Relaxed structures: GdTaO4

In GdTaO4, one Ta atom in 4 was replaced by Zr, Hf or W. All runs used one cell of 24 atoms, in which the atoms and the lattice relaxed.

Zr substituting for Ta in GdTaO4 (P2/c), 1 in 4, spin-polarized, relaxed in PBEsol (VASP):
24
Lattice="4.584 0 5.3292 -5.1819 5.4536 -0.0227 -5.1819 -5.4536 -0.0227" pbc="T T T"
O -6.553 2.465 -0.003
O -6.582 -3.037 0.052
O -9.205 0.362 0.437
O -3.924 0.439 0.509
Zr -2.74 -3.846 1.315
Gd -5.303 -1.294 1.324
Gd -0.178 -1.294 1.307
Ta -2.74 1.662 1.315
O -6.64 0.362 2.148
O -1.557 0.439 2.121
O -4.11 -2.988 2.611
O -4.08 2.416 2.556
O -1.706 3.033 2.696
O -1.689 -2.405 2.771
O 0.982 -0.412 3.147
O -4.18 -0.409 3.177
Ta -3.042 -1.668 3.987
Gd -5.63 1.286 3.957
Gd -0.448 1.298 3.98
Ta -3.037 3.785 3.95
O -1.879 -0.412 4.813
O 3.283 -0.409 4.783
O 0.792 -2.405 5.189
O 0.809 3.033 5.263
